Relaxed structures: CrAsSe

One point defect at a time was put into CrAsSe: Se-on-Cr antisite; Se vacancy; Cr-on-Se antisite. The perfect cell has 24 atoms. Its lattice was held, and the atoms relaxed.

CrAsSe (Pca21), spin-polarized, relaxed in PBEsol:
{"group": "Pca2_1", "cell": {"a": 6.019, "b": 6.041, "c": 6.013}, "sites": [["As", "4a", 0.1211, 0.8722, 0.3792], ["Cr", "4a", 0.0008, 0.7502, 0.9999], ["Se", "4a", 0.1138, 0.3641, 0.1133]]}

A neutral Se-on-Cr antisite in CrAsSe (Pca21), 24-atom cell, spin-polarized, relaxed in PBEsol:
24
Lattice="-6.0192 0 -6.0128 6.0192 0 -6.0128 0 -6.0406 -6.0128" pbc="T T T"
As 0.682 -5.253 -15.788
Se -0.753 -3.788 -14.463
As 2.489 -5.35 -12.814
As -3.746 -5.237 -12.782
Se 0.191 -4.78 -11.952
Se -2.434 -3.792 -11.306
Se 3.665 -3.808 -11.333
Se 0.741 -2.032 -11.278
As -2.287 -0.761 -9.736
As 0.799 -5.344 -9.547
Cr -3.058 -4.497 -9.056
Cr 3.018 -4.504 -9.031
Cr 0.008 -1.47 -9.04
Se -0.723 -3.775 -8.39
Se -3.732 -2.191 -8.313
Se 2.317 -2.191 -8.332
As -0.762 -0.929 -6.788
As 5.259 -0.78 -6.751
Cr -0.031 -4.523 -6.067
Cr -3.029 -1.459 -6.001
Cr 3.017 -1.545 -5.99
Se 0.7 -2.214 -5.326
As -2.29 -0.734 -3.731
Cr -0.04 -1.531 -3.013

A neutral Se-on-Cr antisite in CrAsSe (Pca21), 24-atom cell, spin-polarized, relaxed in r2SCAN:
24
Lattice="-6.1191 0 -6.1125 6.1191 0 -6.1125 0 -6.139 -6.1125" pbc="T T T"
As 0.658 -5.3 -16.032
Se -0.755 -3.861 -14.705
As 2.542 -5.416 -12.994
As -3.79 -5.289 -12.964
Se 0.272 -4.955 -12.118
Se -2.467 -3.88 -11.514
Se 3.707 -3.883 -11.538
Se 0.73 -2.041 -11.49
As -2.349 -0.796 -9.88
As 0.776 -5.404 -9.703
Cr -3.13 -4.567 -9.214
Cr 3.065 -4.585 -9.179
Cr 0.001 -1.469 -9.201
Se -0.731 -3.832 -8.536
Se -3.786 -2.2 -8.475
Se 2.364 -2.204 -8.499
As -0.739 -0.97 -6.886
As 5.385 -0.811 -6.851
Cr -0.025 -4.611 -6.167
Cr 3.081 -1.576 -6.092
Cr -3.081 -1.457 -6.101
Se 0.691 -2.254 -5.435
As -2.357 -0.758 -3.775
Cr -0.06 -1.548 -3.071

A neutral Se vacancy in CrAsSe (Pca21), 24-atom cell, spin-polarized, relaxed in PBEsol:
23
Lattice="-6.0192 0 -6.0128 6.0192 0 -6.0128 0 -6.0406 -6.0128" pbc="T T T"
As 0.714 -5.245 -15.763
Se -0.699 -3.835 -14.349
As -3.742 -5.276 -12.771
As 2.292 -5.251 -12.757
Cr 0.001 -4.585 -12.024
Se -2.364 -3.831 -11.353
Se 3.718 -3.827 -11.337
Se 0.697 -2.208 -11.328
As 0.746 -5.293 -9.757
As -2.277 -0.751 -9.745
Cr -3.026 -4.522 -9.033
Cr 3.001 -4.521 -9.023
Cr -0.005 -1.501 -8.949
Se -0.689 -3.855 -8.357
Se -3.702 -2.195 -8.375
Se 2.311 -2.205 -8.313
As -0.73 -0.76 -6.732
As 5.299 -0.79 -6.737
Cr -0.007 -4.562 -6.045
Cr -2.942 -1.51 -6.017
Cr 3.034 -1.482 -6.016
As -2.293 -0.768 -3.722
Cr -0.023 -1.514 -2.993

A neutral Se vacancy in CrAsSe (Pca21), 24-atom cell, spin-polarized, relaxed in r2SCAN:
23
Lattice="-6.1191 0 -6.1125 6.1191 0 -6.1125 0 -6.139 -6.1125" pbc="T T T"
As 0.706 -5.301 -16.012
Se -0.698 -3.909 -14.605
As -3.788 -5.334 -12.962
As 2.355 -5.321 -12.949
Cr 0.014 -4.665 -12.224
Se -2.418 -3.907 -11.556
Se 3.766 -3.902 -11.545
Se 0.699 -2.232 -11.532
As 0.732 -5.357 -9.901
As -2.344 -0.787 -9.897
Cr -3.085 -4.609 -9.182
Cr 3.043 -4.609 -9.173
Cr -0.016 -1.511 -9.114
Se -0.687 -3.932 -8.512
Se -3.754 -2.217 -8.535
Se 2.359 -2.223 -8.47
As -0.724 -0.789 -6.834
As 5.417 -0.828 -6.822
Cr -0.006 -4.658 -6.146
Cr -2.993 -1.518 -6.117
Cr 3.108 -1.498 -6.124
As -2.35 -0.804 -3.764
Cr -0.031 -1.522 -3.026

A neutral Cr-on-Se antisite in CrAsSe (Pca21), 24-atom cell, spin-polarized, relaxed in PBEsol (doubtful):
24
Lattice="-6.0192 0 -6.0128 6.0192 0 -6.0128 0 -6.0406 -6.0128" pbc="T T T"
As 0.621 -5.192 -15.823
Se -0.776 -3.812 -14.348
As -3.837 -5.21 -12.832
As 2.268 -5.179 -12.85
Cr 0.001 -4.6 -12.056
Se -2.371 -3.757 -11.427
Se 3.662 -3.771 -11.381
Se 0.64 -2.186 -11.412
As 0.691 -5.238 -9.754
As -2.335 -0.696 -9.839
Cr 2.957 -4.483 -9.067
Cr -3.101 -4.426 -9.114
Cr -0.05 -1.477 -9.06
Se -0.783 -3.774 -8.404
Se 2.271 -2.158 -8.392
Se -3.797 -2.115 -8.43
As 5.234 -0.714 -6.809
Cr -0.058 -4.335 -6.101
Cr -3.029 -1.459 -6.056
Cr 2.854 -1.41 -6.089
As 0.028 -1.366 -5.94
Cr 1.4 -2.985 -4.677
As -2.378 -0.675 -3.784
Cr -0.111 -1.467 -3.181
